Relaxed structures: Ti2Te

In Ti2Te, every Ti atom was replaced by V, Fe, Ge or Sn. Each began in the structure of Ti2Te, and the atoms and the lattice relaxed within its symmetry.

Ti2Te (C2/m), relaxed in PBEsol (GPAW):
{"group": "C2/m", "cell": {"a": 14.092, "b": 3.552, "c": 9.409, "beta": 90.77}, "sites": [["Te", "4i", 0.0772, 0.5, 0.2008], ["Te", "4i", 0.1381, 0, 0.8639], ["Ti", "4i", 0.087, 0, 0.4263], ["Ti", "4i", 0.0949, 0.5, 0.6476], ["Ti", "4i", 0.2155, 0, 0.1309], ["Ti", "4i", 0.2446, 0.5, 0.3877]]}

Fe2Te (C2/m), spin-polarized, relaxed in r2SCAN (VASP) (doubtful):
{"group": "C2/m", "cell": {"a": 13.508, "b": 4.14, "c": 7.793, "beta": 97.33}, "sites": [["Fe", "4i", 0.0871, 0, 0.4413], ["Fe", "4i", 0.0991, 0.5, 0.6098], ["Fe", "4i", 0.2133, 0, 0.2313], ["Fe", "4i", 0.2376, 0.5, 0.4165], ["Te", "4i", 0.0639, 0.5, 0.2219], ["Te", "4i", 0.1572, 0, 0.8411]]}

Ge2Te (C2/m), relaxed in PBEsol (GPAW):
{"group": "C2/m", "cell": {"a": 15.104, "b": 3.943, "c": 10.822, "beta": 99.37}, "sites": [["Ge", "4i", 0.0732, 0, 0.5724], ["Ge", "4i", 0.1338, 0.5, 0.3108], ["Ge", "4i", 0.195, 0, 0.4481], ["Ge", "4i", 0.2436, 0.5, 0.1484], ["Te", "4i", 0.0626, 0.5, 0.7363], ["Te", "4i", 0.1344, 0, 0.0407]]}

Sn2Te (C2/m), relaxed in PBEsol (GPAW):
{"group": "C2/m", "cell": {"a": 19.511, "b": 4.264, "c": 8.972, "beta": 106.32}, "sites": [["Sn", "4i", 0.0826, 0.5, 0.791], ["Sn", "4i", 0.0833, 0, 0.5297], ["Sn", "4i", 0.2441, 0, 0.6186], ["Sn", "4i", 0.2461, 0, 0.1306], ["Te", "4i", 0.0762, 0.5, 0.3054], ["Te", "4i", 0.0907, 0, 0.0163]]}

V2Te (C2/m), held on the lattice of Ti2Te, relaxed in PBEsol (GPAW) (doubtful: a control may not isolate what it is meant to, or may not be quite as described):
{"group": "C2/m", "cell": {"a": 14.091, "b": 3.553, "c": 9.408, "beta": 90.78}, "sites": [["Te", "4i", 0.0725, 0.5, 0.2105], ["Te", "4i", 0.1495, 0, 0.83], ["V", "4i", 0.0796, 0, 0.4292], ["V", "4i", 0.087, 0.5, 0.6238], ["V", "4i", 0.2156, 0, 0.2463], ["V", "4i", 0.2437, 0.5, 0.416]]}
